Relaxed structures: SiCl2F3I

In SiCl2F3I at 0.5 GPa, every Si atom was replaced by Ge or Pb. Each began in the structure of SiCl2F3I, and the atoms and the lattice relaxed at 0.5 GPa within its symmetry.

SiCl2F3I (Cmce), at 0.5 GPa, relaxed in rVV10:
{"group": "Cmce", "cell": {"a": 6.455, "b": 8.113, "c": 23.221}, "sites": [["Cl", "8f", 0, 0.0855, 0.2953], ["Cl", "8f", 0, 0.169, 0.125], ["F", "8f", 0, 0.1018, 0.4342], ["F", "16g", 0.1991, 0.1302, 0.961], ["I", "8f", 0, 0.1146, 0.8276], ["Si", "8f", 0, 0.2044, 0.9313]]}

GeCl2F3I (Cmce), at 0.5 GPa, relaxed in rVV10:
{"group": "Cmce", "cell": {"a": 6.304, "b": 8.268, "c": 23.798}, "sites": [["Cl", "8f", 0, 0.1305, 0.2886], ["Cl", "8f", 0, 0.1921, 0.1252], ["F", "8f", 0, 0.0945, 0.424], ["F", "16g", 0.2187, 0.1268, 0.963], ["Ge", "8f", 0, 0.1967, 0.9265], ["I", "8f", 0, 0.0765, 0.8251]]}

GeCl2F3I (Cmce), at 0.5 GPa, relaxed in r2SCAN+D3(BJ):
{"group": "Cmce", "cell": {"a": 6.24, "b": 8.401, "c": 23.519}, "sites": [["Cl", "8f", 0, 0.134, 0.2905], ["Cl", "8f", 0, 0.1738, 0.1217], ["F", "8f", 0, 0.1014, 0.4273], ["F", "16g", 0.2172, 0.1275, 0.963], ["Ge", "8f", 0, 0.1977, 0.928], ["I", "8f", 0, 0.086, 0.8271]]}

GeCl2F3I (Cmce), at 0.5 GPa, relaxed in HSE06+D3(BJ):
{"group": "Cmce", "cell": {"a": 6.411, "b": 8.163, "c": 23.793}, "sites": [["Cl", "8f", 0, 0.1251, 0.2905], ["Cl", "8f", 0, 0.1799, 0.1272], ["F", "8f", 0, 0.0954, 0.4236], ["F", "16g", 0.2109, 0.1284, 0.9597], ["Ge", "8f", 0, 0.1982, 0.9247], ["I", "8f", 0, 0.087, 0.8249]]}

PbCl2F3I (Cmce), at 0.5 GPa, relaxed in rVV10:
{"group": "Cmce", "cell": {"a": 5.667, "b": 9.422, "c": 22.439}, "sites": [["Cl", "8f", 0, 0.1657, 0.1104], ["Cl", "8f", 0, 0.2141, 0.2661], ["F", "8f", 0, 0.0304, 0.3877], ["F", "16g", 0.243, 0.126, 0.5213], ["I", "8f", 0, 0.0715, 0.8334], ["Pb", "8f", 0, 0.2031, 0.4486]]}

PbCl2F3I (Cmce), at 0.5 GPa, relaxed in r2SCAN+D3(BJ) (doubtful: this method may have relaxed the cell to another structure than the given one):
{"group": "Cmce", "cell": {"a": 5.426, "b": 9.462, "c": 23.523}, "sites": [["Cl", "8f", 0, 0.1644, 0.8961], ["Cl", "8f", 0, 0.1987, 0.7092], ["F", "8f", 0, 0.0322, 0.5932], ["F", "16g", 0.2437, 0.1275, 0.484], ["I", "8f", 0, 0.0867, 0.154], ["Pb", "8f", 0, 0.2172, 0.55]]}

PbCl2F3I (Cmce), at 0.5 GPa, relaxed in HSE06+D3(BJ) (doubtful: this method may have relaxed the cell to another structure than the given one):
{"group": "Cmce", "cell": {"a": 5.311, "b": 9.497, "c": 23.667}, "sites": [["Cl", "8f", 0, 0.1665, 0.8974], ["Cl", "8f", 0, 0.2017, 0.7061], ["F", "8f", 0, 0.0362, 0.5907], ["F", "16g", 0.2453, 0.1287, 0.485], ["I", "8f", 0, 0.0892, 0.1513], ["Pb", "8f", 0, 0.2207, 0.5504]]}
